Hexagonal Au2CuSn3 from first principles

The starting structure is that of AuSn (P6_3/mmc), with 1/3 of the Au replaced by Cu in one ordered arrangement.

Method
The geometry is from r2SCAN (our DFT code, 500 eV cutoff) under symmetry constraints. Single-point runs followed with the hybrid HISS (our DFT code). Values from PBEsol (our DFT code) and the machine-learned potential PET-MAD-S 1.6 follow a separate relaxation.

Computing times, on virtual CPUs of a shared AMD EPYC server
Method | k-points | One run
r2SCAN (our DFT code) | 5×5×6 | 1.7 min on 1 CPU
r2SCAN (GPAW) | 5×5×6 | not given
PBEsol (our DFT code) | 5×5×6 | 88 s on 1 CPU
r2SCAN+D3(BJ) (our DFT code) | 5×5×6 | 68 s on 1 CPU
HSE06 (our DFT code) | 5×5×6 | 2.1 min on 16 CPUs
HISS (our DFT code) | 5×5×6 | 2.2 min on 16 CPUs
PET-MAD-S 1.6 | n/a | under 1 s on 1 CPU
One run is the wall time to compute the 12-atom cell from scratch, at fixed geometry with those k-points, plus any analysis of its bands, orbitals and charges, which differs between methods.

HISS tends to make a metal's bands too wide and its moments too large, so a GGA is often nearer to measurement. HISS is a doubly range-separated hybrid on PBE, with exact exchange only at middle range. The density of states is a broadened average over interpolated bands, and can be 20% or more from the value at the Fermi level itself.

Structure
The crystal is hexagonal (P6322). Its primitive cell in POSCAR format:
Au2CuSn3
1.0
7.4462 0 0
-3.7231 6.4486 0
0 0 5.4002
Cu Sn Au
2 6 4
Direct
0.3333 0.6667 0.25
0.6667 0.3333 0.75
0.6582 0 0.5
0.3418 0 0
0.3418 0.3418 0.5
0 0.3418 0
0 0.6582 0.5
0.6582 0.6582 0
0.3333 0.6667 0.75
0 0 0.25
0 0 0.75
0.6667 0.3333 0.25

Stability
At 0 K, PBEsol finds no imaginary vibration at the zone centre.

Properties
Property | r2SCAN | PBEsol | PET-MAD-S 1.6 | HISS
Formation energy (eV/atom) | −0.076 | −0.153 | −0.065 | n/a
Volume per atom (Å³) | 21.61 | 21.21 | 21.65 | n/a
Bulk modulus (GPa) | n/a | 93 | 81 | n/a
Density of states within 0.4 eV of E_F (states/eV per atom) | 0.34 | 0.35 | n/a | 0.29
Highest phonon at Γ (cm⁻¹) | n/a | 201 | 202 | n/a

It has no band gap in r2SCAN. It has none in HSE06 or HISS either.